Relaxed structures: MgF2

In MgF2, one Mg atom in 8 was replaced by Cu, Zn or Bi. All runs used one cell of 24 atoms, in which the atoms and the lattice relaxed.

Cu substituting for Mg in MgF2 (Imma), 1 in 8, spin-polarized, relaxed in PBE (VASP):
{"group": "Fmm2", "cell": {"a": 7.786, "b": 13.114, "c": 17.296}, "sites": [["Cu", "4a", 0, 0, 0.4206], ["F", "4a", 0, 0, 0.0399], ["F", "4a", 0, 0, 0.5539], ["F", "8b", 0.25, 0.25, 0.2956], ["F", "8c", 0, 0.1212, 0.8695], ["F", "8c", 0, 0.1393, 0.3919], ["F", "8c", 0, 0.2483, 0.705], ["F", "8d", 0.2456, 0, 0.4498], ["F", "16e", 0.2409, 0.1246, 0.1246], ["Mg", "4a", 0, 0, 0.9256], ["Mg", "8b", 0.25, 0.25, 0.1775], ["Mg", "8c", 0, 0.2487, 0.8216], ["Mg", "8d", 0.247, 0, 0.5697]]}

Zn substituting for Mg in MgF2 (Imma), 1 in 8, relaxed in PBE (VASP):
{"group": "Fmm2", "cell": {"a": 7.84, "b": 12.826, "c": 17.957}, "sites": [["F", "4a", 0, 0, 0.0444], ["F", "4a", 0, 0, 0.5462], ["F", "8b", 0.25, 0.25, 0.2929], ["F", "8c", 0, 0.1234, 0.8741], ["F", "8c", 0, 0.1283, 0.3742], ["F", "8c", 0, 0.2481, 0.7059], ["F", "8d", 0.2467, 0, 0.9578], ["F", "16e", 0.2481, 0.1248, 0.1256], ["Mg", "4a", 0, 0, 0.931], ["Mg", "8b", 0.25, 0.25, 0.1801], ["Mg", "8c", 0, 0.2473, 0.8182], ["Mg", "8d", 0.2498, 0, 0.0703], ["Zn", "4a", 0, 0, 0.429]]}

Bi substituting for Mg in MgF2 (Imma), 1 in 8, spin-polarized, relaxed in PBE (VASP):
{"group": "Fmm2", "cell": {"a": 7.94, "b": 13.545, "c": 17.279}, "sites": [["Bi", "4a", 0, 0, 0.3979], ["F", "4a", 0, 0, 0.0485], ["F", "4a", 0, 0, 0.5687], ["F", "8b", 0.25, 0.25, 0.2914], ["F", "8c", 0, 0.1099, 0.8646], ["F", "8c", 0, 0.167, 0.3928], ["F", "8c", 0, 0.24, 0.7006], ["F", "8d", 0.2391, 0, 0.9572], ["F", "16e", 0.2355, 0.1254, 0.1262], ["Mg", "4a", 0, 0, 0.932], ["Mg", "8b", 0.25, 0.25, 0.1743], ["Mg", "8c", 0, 0.2334, 0.8157], ["Mg", "8d", 0.2462, 0, 0.5774]]}
